Computed properties of BaRhAg2 (R3m)

This crystal was modelled from BaRhCu2 (R3m) by replacing Cu by Ag.

Our DFT code relaxed the cell in r2SCAN, with our DFT code's soft PAW datasets, plane waves to 500 eV, Gaussian smearing of 0.1 eV. A copy was also relaxed with PBEsol (our DFT code).

Computing times, on virtual CPUs of a shared AMD EPYC server
Method | k-points | One run
r2SCAN (our DFT code) | 11×11×11 | 1.7 min on 1 CPU
PBEsol (our DFT code) | 11×11×11 | 56 s on 1 CPU
SCAN (VASP) | 11×11×11 | not given
HSE06 (our DFT code) | 9×9×9 | 57 s on 8 CPUs
HSE12s+SOC (our DFT code) | 9×9×9 | 4.1 min on 16 CPUs
One run is the wall time to compute the 4-atom cell from scratch, at fixed geometry with those k-points, plus any analysis of its bands, orbitals and charges, which differs between methods.

The plasma energy is the unscreened one, from the bands' slopes on the Fermi surface, which was sampled on a fine grid of its own, and not on the k-mesh. It is not the plasmon's energy, which is shifted by transitions between bands. Among metals that have been measured, Drude fits to optical data mostly come within 10% of such values for simple and noble metals. They are up to about 40% lower for transition metals and their compounds, and lower still for strongly correlated ones. The mean over directions is a root mean square, and can be far from the value in any one direction: here the values in the basal plane and along c differ by a factor of up to 2.1. The resistivity is only the part that phonons cause in a perfect, ordered crystal, by the Boltzmann equation with harmonic phonons and no thermal expansion. In tests, half of 74 compounds measured 1.1 to 2 times r2SCAN's value, or 1.2 to 2.1 times PBEsol's, in part from their defects. A quarter measured more, carbides often several times as much, and a few about a third less than was computed. The mean over directions is the inverse of the mean conductivity, and is near a polycrystal's value.

The crystal is trigonal, R3m (No. 160, hexagonal axes), with a = 4.699 Å, c = 16.122 Å. Its sites are Ag 3a (0, 0, 0.5098), 3a (0, 0, 0.8103); Rh 3a (0, 0, 0.1812); Ba 3a (0, 0, 0.0037).

Property | Method and value
Formation energy (eV/atom) | r2SCAN gives −0.096, PBEsol gives −0.036
Volume per atom (Å³) | r2SCAN gives 25.69, PBEsol gives 24.78
Resistivity from phonons at 300 K (mean over directions), in μΩ cm | r2SCAN gives 12.2, PBEsol gives 12.9
Drude plasma energy (mean over directions), in eV | r2SCAN gives 4.28, PBEsol gives 4.22

It has no band gap in r2SCAN. It has none in HSE06 or HSE12s+SOC either. SOGGA11 in the program VASP disagrees on the volume per atom, giving 28.35 Å³.

At 0 K, r2SCAN finds no imaginary vibration in a supercell of 256 atoms.